Relaxed structures: ScInN2

In ScInN2, one Sc atom in 8 was replaced by Ti, Zr or Sn. All runs used one cell of 32 atoms, in which the atoms and the lattice relaxed.

ScInN2 (Pmc21), relaxed in r2SCAN:
{"group": "Pmc2_1", "cell": {"a": 3.549, "b": 6.115, "c": 5.504}, "sites": [["In", "2a", 0, 0.3296, 0.004], ["N", "2a", 0, 0.3298, 0.6076], ["N", "2b", 0.5, 0.1562, 0.123], ["Sc", "2b", 0.5, 0.1701, 0.5053]]}

ScInN2 (Pmc21), relaxed in r2SCAN+D3(BJ):
{"group": "Pmc2_1", "cell": {"a": 3.541, "b": 6.102, "c": 5.472}, "sites": [["In", "2a", 0, 0.3294, 0.0046], ["N", "2a", 0, 0.3301, 0.607], ["N", "2b", 0.5, 0.1562, 0.1225], ["Sc", "2b", 0.5, 0.1703, 0.5059]]}

Ti substituting for Sc in ScInN2 (Pmc21), 1 in 8, relaxed in r2SCAN:
32
Lattice="0 6.0894 5.5281 0 -6.0844 5.5225 7.0837 0.0025 5.5253" pbc="T T T"
N 1.771 -0.818 2.154
N 0.133 1.94 2.21
Ti 1.771 1.028 2.769
N 1.771 0.975 4.704
N 0.001 -2.019 4.942
N 3.54 -2.019 4.942
N 0.019 4.095 4.939
In 0.022 -4.104 5.504
Sc 1.771 -1.027 5.455
Sc 5.313 -1.038 5.506
In 3.551 2.013 5.496
N 1.771 -0.923 7.545
N 5.295 -0.949 7.608
N 3.409 -4.144 7.732
N 3.556 2.015 7.68
Sc 1.771 1.044 8.249
In 0.035 -1.994 8.271
In 3.507 -1.994 8.271
In 7.068 -1.991 8.285
Sc 5.333 1.028 8.266
In 3.557 4.096 8.288
N 1.771 0.934 10.331
N 5.318 -5.137 10.358
N 5.307 0.949 10.361
N 3.523 -1.99 10.462
Sc 5.312 -1.035 11.031
In 3.52 1.986 11.033
In 7.074 2.015 11.022
Sc 1.771 -1.007 11.061
N 5.33 -0.946 13.134
N 7.069 2.018 13.205
Sc 5.292 1.031 13.791

Ti substituting for Sc in ScInN2 (Pmc21), 1 in 8, relaxed in PBEsol:
32
Lattice="0 6.0664 5.4985 0 -6.059 5.4903 7.0587 0.0037 5.4944" pbc="T T T"
N 1.765 -0.811 2.141
N 0.131 1.936 2.201
Ti 1.765 1.028 2.75
N 1.765 0.969 4.678
N 0.002 -2.012 4.92
N 3.528 -2.012 4.92
N 0.019 4.078 4.917
Sc 1.765 -1.022 5.419
In 0.021 -4.092 5.471
Sc 5.295 -1.036 5.472
In 3.539 2.001 5.467
N 1.765 -0.911 7.497
N 5.276 -0.935 7.563
N 3.544 2.009 7.645
N 3.399 -4.123 7.691
In 0.035 -1.979 8.222
In 3.494 -1.979 8.222
In 7.042 -1.977 8.238
Sc 1.765 1.044 8.202
Sc 5.316 1.031 8.217
In 3.546 4.085 8.242
N 5.298 -5.123 10.296
N 1.765 0.923 10.272
N 5.29 0.94 10.3
N 3.51 -1.981 10.407
Sc 1.765 -1.006 11.001
Sc 5.293 -1.033 10.967
In 3.508 1.974 10.969
In 7.05 2.004 10.962
N 5.312 -0.931 13.057
N 7.044 2.013 13.139
Sc 5.272 1.035 13.711

Ti substituting for Sc in ScInN2 (Pmc21), 1 in 8, relaxed in r2SCAN+D3(BJ):
32
Lattice="0 6.074 5.5002 0 -6.0686 5.4942 7.0655 0.0027 5.4972" pbc="T T T"
N 1.766 -0.817 2.145
N 0.132 1.938 2.2
Ti 1.766 1.026 2.754
N 1.766 0.973 4.684
N 0.001 -2.015 4.919
N 3.531 -2.015 4.919
N 0.019 4.083 4.916
Sc 1.766 -1.025 5.425
In 0.021 -4.094 5.474
Sc 5.3 -1.036 5.475
In 3.542 2.006 5.467
N 1.766 -0.92 7.507
N 5.282 -0.946 7.571
N 3.547 2.011 7.644
N 3.401 -4.131 7.694
In 0.035 -1.988 8.226
In 3.498 -1.988 8.226
In 7.051 -1.985 8.24
Sc 1.766 1.042 8.206
Sc 5.32 1.028 8.221
In 3.548 4.087 8.243
N 5.304 -5.124 10.307
N 1.766 0.931 10.281
N 5.294 0.947 10.31
N 3.514 -1.986 10.41
Sc 1.766 -1.005 11.004
Sc 5.298 -1.033 10.972
In 3.511 1.98 10.974
In 7.057 2.009 10.965
N 5.316 -0.943 13.069
N 7.051 2.014 13.141
Sc 5.278 1.03 13.718

Zr substituting for Sc in ScInN2 (Pmc21), 1 in 8, relaxed in r2SCAN:
32
Lattice="0 6.1213 5.5324 0 -6.1278 5.5397 7.1321 -0.0033 5.5361" pbc="T T T"
N 0.023 2.015 2.169
Zr 1.783 1.038 2.727
N 1.783 0.953 4.807
N 0 4.099 4.94
N 0.005 -2.019 4.951
N 3.561 -2.019 4.951
Sc 1.783 -1.055 5.521
Sc 5.349 -1.044 5.511
In 3.582 2.015 5.529
N 5.353 -0.953 7.615
N 1.783 -0.946 7.616
N 1.783 5.18 7.622
N 3.543 -4.113 7.708
N 0.003 2.008 7.715
N 3.563 2.008 7.715
In 3.568 -1.991 8.289
In 7.114 -2.027 8.298
Sc 1.783 1.036 8.297
Sc 5.343 1.029 8.279
In 3.584 4.097 8.294
N 5.345 -5.183 10.38
N 1.783 0.933 10.405
N 5.353 0.941 10.376
N 3.566 -2.029 10.479
In 7.125 -4.118 11.023
Sc 1.783 -1.062 11.032
Sc 5.349 -1.048 11.047
In 3.573 2.007 11.019
In 7.116 2.012 11.065
N 5.345 -0.956 13.151
In 7.13 -1.995 13.825
Sc 5.355 1.026 13.815

Zr substituting for Sc in ScInN2 (Pmc21), 1 in 8, relaxed in PBEsol:
32
Lattice="0 6.0985 5.4975 0 -6.1052 5.5049 7.1067 -0.0033 5.5012" pbc="T T T"
N 0.021 2.011 2.16
Zr 1.777 1.037 2.705
N 1.777 0.942 4.776
N 0.005 -2.013 4.926
N 3.548 -2.013 4.926
N 0 4.082 4.914
Sc 1.777 -1.052 5.483
Sc 5.33 -1.044 5.473
In 3.569 2.002 5.493
N 1.777 -0.934 7.566
N 5.334 -0.941 7.565
N 1.777 5.164 7.571
N 3.532 -4.094 7.665
N 0.003 2.002 7.674
N 3.55 2.002 7.674
In 3.555 -1.979 8.235
In 7.088 -2.015 8.244
Sc 1.777 1.036 8.245
Sc 5.325 1.03 8.224
In 3.572 4.087 8.241
N 5.326 -5.172 10.313
N 1.777 0.921 10.341
N 5.335 0.93 10.309
N 3.554 -2.024 10.419
In 3.561 1.994 10.948
In 7.099 -4.107 10.952
Sc 1.777 -1.063 10.961
Sc 5.33 -1.048 10.975
In 7.091 1.999 10.994
N 5.326 -0.944 13.066
In 7.105 -1.982 13.736
Sc 5.335 1.027 13.725

Zr substituting for Sc in ScInN2 (Pmc21), 1 in 8, relaxed in r2SCAN+D3(BJ):
32
Lattice="0 6.1069 5.5012 0 -6.1137 5.5087 7.1156 -0.0034 5.5049" pbc="T T T"
N 0.021 2.013 2.158
Zr 1.779 1.037 2.707
N 1.779 0.95 4.783
N 0.005 -2.015 4.926
N 3.553 -2.015 4.926
N 0 4.087 4.914
Sc 1.779 -1.052 5.489
Sc 5.337 -1.043 5.477
In 3.573 2.009 5.496
N 5.341 -0.95 7.575
N 1.779 -0.943 7.578
N 1.779 5.165 7.58
N 3.537 -4.101 7.666
N 0.003 2.005 7.676
N 3.554 2.005 7.676
In 3.561 -1.986 8.239
In 7.098 -2.022 8.248
Sc 5.331 1.028 8.229
In 3.575 4.089 8.244
Sc 1.779 1.035 8.251
N 5.332 -5.172 10.324
N 5.341 0.939 10.321
N 3.558 -2.027 10.423
N 1.779 0.931 10.353
In 7.107 -4.109 10.958
Sc 1.779 -1.062 10.966
Sc 5.336 -1.047 10.982
In 3.566 2.002 10.954
In 7.1 2.006 11.001
N 5.332 -0.953 13.08
In 7.112 -1.99 13.744
Sc 5.343 1.025 13.734

Sn substituting for Sc in ScInN2 (Pmc21), 1 in 8, relaxed in r2SCAN:
32
Lattice="0 6.109 5.5764 0 -6.1017 5.5685 7.1036 0.0037 5.5725" pbc="T T T"
N 0.025 2.002 2.168
Sn 1.776 1.035 2.788
N 1.776 0.974 4.887
N 0.005 -2.005 4.97
N 3.547 -2.005 4.97
In 0.007 -4.099 5.522
Sc 1.776 -1.048 5.565
Sc 5.325 -1.031 5.554
In 3.574 2.026 5.579
N 3.527 -4.1 7.737
N 1.776 -0.94 7.654
N 5.321 -0.948 7.662
N 1.776 5.167 7.665
N 3.56 2.015 7.763
Sc 1.776 1.046 8.333
Sc 5.321 1.026 8.345
In 0.007 -1.991 8.35
In 3.545 -1.991 8.35
In 7.087 -2.006 8.354
In 3.569 4.099 8.358
N 5.325 -5.149 10.437
N 1.776 0.949 10.429
N 5.331 0.957 10.441
N 3.553 -2 10.538
N 7.102 4.105 10.542
Sc 1.776 -1.029 11.098
Sc 5.33 -1.028 11.126
In 3.545 2.01 11.098
In 7.082 2.03 11.152
N 5.334 -0.945 13.235
N 7.095 2.019 13.335
Sc 5.335 1.03 13.918

Sn substituting for Sc in ScInN2 (Pmc21), 1 in 8, relaxed in PBEsol:
32
Lattice="0 6.0842 5.5498 0 -6.077 5.542 7.0792 0.0036 5.5459" pbc="T T T"
N 0.016 1.998 2.158
Sn 1.77 1.035 2.771
N 1.77 0.963 4.87
N 0.006 -1.996 4.951
N 3.534 -1.996 4.951
In 0.005 -4.086 5.492
Sc 1.77 -1.047 5.542
Sc 5.306 -1.03 5.526
In 3.562 2.013 5.555
N 1.77 -0.929 7.618
N 5.304 -0.937 7.622
N 1.77 5.144 7.619
N 3.523 -4.079 7.7
N 3.547 2.008 7.733
In 0.005 -1.978 8.311
In 3.535 -1.978 8.311
In 7.062 -1.993 8.314
Sc 1.77 1.045 8.295
Sc 5.3 1.025 8.304
In 3.556 4.087 8.318
N 5.305 -5.136 10.384
N 1.77 0.938 10.379
N 5.314 0.945 10.388
N 3.542 -1.994 10.492
N 7.076 4.087 10.496
Sc 1.77 -1.03 11.039
In 3.535 1.998 11.042
Sc 5.312 -1.027 11.072
In 7.057 2.017 11.101
N 5.315 -0.934 13.168
N 7.072 2.012 13.279
Sc 5.318 1.029 13.85

Sn substituting for Sc in ScInN2 (Pmc21), 1 in 8, relaxed in r2SCAN+D3(BJ):
32
Lattice="0 6.0928 5.5496 0 -6.085 5.5412 7.0854 0.0039 5.5454" pbc="T T T"
N 0.025 1.998 2.158
Sn 1.771 1.033 2.773
N 0.005 -2 4.947
N 3.538 -2 4.947
N 1.771 0.972 4.867
In 0.006 -4.088 5.492
Sc 1.771 -1.046 5.537
Sc 5.311 -1.029 5.525
In 3.564 2.02 5.552
N 1.771 -0.937 7.619
N 5.308 -0.945 7.626
N 1.771 5.153 7.629
N 3.518 -4.087 7.7
N 3.551 2.012 7.728
In 0.006 -1.985 8.307
In 3.536 -1.985 8.307
In 7.069 -1.999 8.311
Sc 1.771 1.044 8.291
Sc 5.307 1.025 8.302
In 3.559 4.09 8.315
N 5.31 -5.134 10.388
N 1.771 0.947 10.381
N 5.318 0.954 10.392
N 3.544 -1.996 10.488
N 7.084 4.093 10.492
Sc 1.771 -1.028 11.042
In 3.537 2.004 11.042
Sc 5.317 -1.026 11.07
In 7.064 2.024 11.097
N 5.32 -0.941 13.172
N 7.077 2.015 13.274
Sc 5.321 1.029 13.848

Sn substituting for Sc in ScInN2 (Pmc21), 1 in 8, relaxed in HSE06:
32
Lattice="0 6.0909 5.569 0 -6.0816 5.5588 7.0902 0.0047 5.5639" pbc="T T T"
N 0.028 1.994 2.165
Sn 1.773 1.03 2.785
N 1.773 0.976 4.881
N 0.004 -1.997 4.958
N 3.541 -1.997 4.958
In 0.01 -4.083 5.516
Sc 5.315 -1.028 5.548
Sc 1.773 -1.045 5.558
In 3.568 2.021 5.57
N 1.773 -0.936 7.643
N 3.517 -4.087 7.724
N 5.311 -0.948 7.654
N 3.557 2.012 7.747
N 1.773 5.15 7.651
In 0.009 -1.985 8.336
In 3.537 -1.985 8.336
In 7.075 -1.998 8.342
Sc 5.31 1.023 8.336
Sc 1.773 1.05 8.316
In 3.56 4.088 8.347
N 5.318 -5.127 10.425
N 1.773 0.952 10.41
N 5.317 0.959 10.43
N 3.548 -1.993 10.517
N 7.087 4.093 10.522
Sc 1.773 -1.026 11.077
Sc 5.32 -1.023 11.112
In 3.535 2.008 11.085
In 7.068 2.025 11.134
N 5.324 -0.943 13.218
N 7.078 2.017 13.311
Sc 5.325 1.028 13.9
